Relaxed structures: Fe3Ni2

A uniaxial stress strained Fe3Ni2 along [001]. Positive strain is tensile. Indices refer to the conventional cell of the ordered crystal (C2/m). On the cubic axes of the simpler crystal in which Fe and Ni aren't told apart, [001] is of the type <111>. The atoms and the rest of the lattice relaxed, so that the only stress is the imposed one.

Fe3Ni2 (C2/m), spin-polarized, relaxed in PBE:
{"group": "C2/m", "cell": {"a": 11.7, "b": 4.024, "c": 2.467, "beta": 98.59}, "sites": [["Fe", "2a", 0, 0, 0], ["Fe", "4i", 0.1009, 0.5, 0.3938], ["Ni", "4i", 0.1977, 0, 0.7814]]}

Fe3Ni2 (C2/m), spin-polarized, relaxed in r2SCAN:
{"group": "C2/m", "cell": {"a": 11.663, "b": 3.998, "c": 2.455, "beta": 97.95}, "sites": [["Fe", "2a", 0, 0, 0], ["Fe", "4i", 0.102, 0.5, 0.3979], ["Ni", "4i", 0.1976, 0, 0.7786]]}

Fe3Ni2 (C2/m), -0.75% uniaxial strain along [001], spin-polarized, relaxed in PBE:
{"group": "C2/m", "cell": {"a": 11.722, "b": 4.026, "c": 2.449, "beta": 98.42}, "sites": [["Fe", "2a", 0, 0, 0], ["Fe", "4i", 0.1008, 0.5, 0.3928], ["Ni", "4i", 0.1978, 0, 0.7794]]}

Fe3Ni2 (C2/m), -1.5% uniaxial strain along [001], spin-polarized, relaxed in PBE:
{"group": "C2/m", "cell": {"a": 11.745, "b": 4.027, "c": 2.43, "beta": 98.25}, "sites": [["Fe", "2a", 0, 0, 0], ["Fe", "4i", 0.1008, 0.5, 0.3917], ["Ni", "4i", 0.198, 0, 0.7775]]}

Fe3Ni2 (C2/m), -2.25% uniaxial strain along [001], spin-polarized, relaxed in PBE:
{"group": "C2/m", "cell": {"a": 11.767, "b": 4.028, "c": 2.412, "beta": 98.09}, "sites": [["Fe", "2a", 0, 0, 0], ["Fe", "4i", 0.1007, 0.5, 0.3906], ["Ni", "4i", 0.1981, 0, 0.7755]]}

Fe3Ni2 (C2/m), -2.25% uniaxial strain along [001], spin-polarized, relaxed in r2SCAN:
{"group": "C2/m", "cell": {"a": 11.717, "b": 4.01, "c": 2.399, "beta": 97.65}, "sites": [["Fe", "2a", 0, 0, 0], ["Fe", "4i", 0.1019, 0.5, 0.3957], ["Ni", "4i", 0.1978, 0, 0.7746]]}

Fe3Ni2 (C2/m), -2.25% uniaxial strain along [001], other dimensions held, spin-polarized, relaxed in PBE:
{"group": "C2/m", "cell": {"a": 11.693, "b": 4.024, "c": 2.412, "beta": 98.41}, "sites": [["Fe", "2a", 0, 0, 0], ["Fe", "4i", 0.1008, 0.5, 0.3926], ["Ni", "4i", 0.1981, 0, 0.7786]]}
